Relaxed structures: MgZnO2

A uniaxial stress strained MgZnO2 along [0001]. Positive strain is tensile. Indices refer to the conventional cell of the ordered crystal (R-3m). On the cubic axes of the simpler crystal in which Mg and Zn aren't told apart, [0001] is of the type <111>. The atoms and the rest of the lattice relaxed, so that the only stress is the imposed one.

MgZnO2 (R-3m), -1.2% uniaxial strain along [0001], relaxed in PBE (VASP):
{"group": "R-3m", "cell": {"a": 3.05, "c": 14.634}, "sites": [["Mg", "3a", 0, 0, 0], ["O", "6c", 0, 0, 0.2528], ["Zn", "3b", 0, 0, 0.5]]}

MgZnO2 (R-3m), +1.2% uniaxial strain along [0001], relaxed in PBE (VASP):
{"group": "R-3m", "cell": {"a": 3.034, "c": 14.99}, "sites": [["Mg", "3a", 0, 0, 0], ["O", "6c", 0, 0, 0.2529], ["Zn", "3b", 0, 0, 0.5]]}

MgZnO2 (R-3m), +2.4% uniaxial strain along [0001], relaxed in PBE (VASP):
{"group": "R-3m", "cell": {"a": 3.027, "c": 15.168}, "sites": [["Mg", "3a", 0, 0, 0], ["O", "6c", 0, 0, 0.253], ["Zn", "3b", 0, 0, 0.5]]}

MgZnO2 (R-3m), +2.4% uniaxial strain along [0001], other dimensions held, relaxed in PBE (VASP):
{"group": "R-3m", "cell": {"a": 3.042, "c": 15.168}, "sites": [["Mg", "3a", 0, 0, 0], ["O", "6c", 0, 0, 0.2529], ["Zn", "3b", 0, 0, 0.5]]}
